Crystal record: NbWS3Se (Cm)

The starting structure is that of WS2 (R3m), with 1/4 of the S replaced by Se and 1/2 of the W replaced by Nb in one ordered arrangement.

How was it computed?
Structure relaxed by PBE+D3(BJ) in the program VASP.

Computing times, on virtual CPUs of a shared server
Method | k-points | One run
PBE+D3(BJ) (VASP) | 11×6×11 | 3.4 min on 2 CPUs
One run is the wall time to compute the 6-atom cell from scratch, at fixed geometry with those k-points, plus any analysis of its bands, orbitals and charges, which differs between methods.

The density of states is a broadened average over interpolated bands, and can be 20% or more from the value at the Fermi level itself. The formation energy's elemental references include the S8 molecule. The k-mesh alone can make changes of about 3% in the density of states, so its trend here is hardly resolved.

Where are the atoms?
Monoclinic, Cm (No. 8), with a = 12.081 Å, b = 3.267 Å, c = 5.662 Å, β = 98.9°
S 2a (0.8700, 0, 0.287), 2a (0.1339, 0, 0.373), 2a (0.6267, 0, 0.880)
Se 2a (0.3594, 0, 0.790)
Nb 2a (0.5024, 0, 0.492)
W 2a (0.0015, 0, 0.009)

What does the calculation predict?
Property | PBE+D3(BJ)
Formation energy (eV/atom) | −0.971
Volume per atom (Å³) | 18.40
Density of states at E_F (states/eV per atom) | 0.45

It has no band gap in PBE+D3(BJ), and the states at the Fermi level are mainly Nb d and W d.